Monoclinic Sc2GeTiO7 from first principles

This crystal was built from Sc2GeSiO7 (Cm; itself made from In2Si2O7 by substitution) by replacing Si by Ti.

r2SCAN: meta-GGA DFT (VASP), gave the structure
HSEsol: hybrid DFT (VASP), at the r2SCAN geometry
PBE: plane-wave DFT (VASP), relaxed for itself
MACE-MPA-0: machine-learned potential, relaxed for itself

Computing times, on virtual CPUs of a shared server
Method | k-points | One run
r2SCAN (VASP) | 5×5×6 | not given
r2SCAN (GPAW) | 5×5×6 | 11 min on 8 CPUs
PBE (VASP) | 5×5×6 | not given
MS2 (GPAW) | 5×5×6 | 13 min on 8 CPUs
HSEsol (VASP) | 3×3×3 | not given
MACE-MPA-0 | n/a | under 1 s on 1 CPU
One run is the wall time to compute the 11-atom cell from scratch, at fixed geometry with those k-points, plus any analysis of its bands, orbitals and charges, which differs between methods.

Property | Method and value
Band gap (eV) | r2SCAN gives 4.66, HSEsol gives 5.91, PBE gives 4.05
Formation energy (eV/atom) | r2SCAN gives −3.201, PBE gives −2.931, MACE-MPA-0 gives −3.092
Volume per atom (Å³) | r2SCAN gives 12.86, PBE gives 13.15, MACE-MPA-0 gives 13.19
Bulk modulus (GPa) | MACE-MPA-0 gives 137
Highest TO phonon at Γ (cm⁻¹) | PBE gives 908, MACE-MPA-0 gives 858

In r2SCAN the gap is nearly direct; the valence edge is mainly O p; the conduction edge is mainly Ti d and Sc d.

At 0 K, PBE finds no imaginary vibration at the zone centre.

{"space_group": "Cm (No. 8)", "abc_angstrom": [6.476, 8.81, 5.066], "angles": [90, 101.75, 90], "sites": [["O", "4b", 0.263, 0.3255, 0.8013], ["O", "4b", 0.2335, 0.1653, 0.2079], ["O", "2a", 0.0045, 0, 0.5236], ["O", "2a", 0.5865, 0, 0.249], ["O", "2a", 0.429, 0, 0.7088], ["Ti", "2a", 0.7467, 0, 0.5993], ["Sc", "4b", 0.0016, 0.3103, 0.9994], ["Ge", "2a", 0.2372, 0, 0.4023]]}

Sc has 6 O at 2.05 to 2.22 Å; Ti has 5 O at 1.79 to 2.24 Å; Ge has 4 O at 1.74 to 1.78 Å.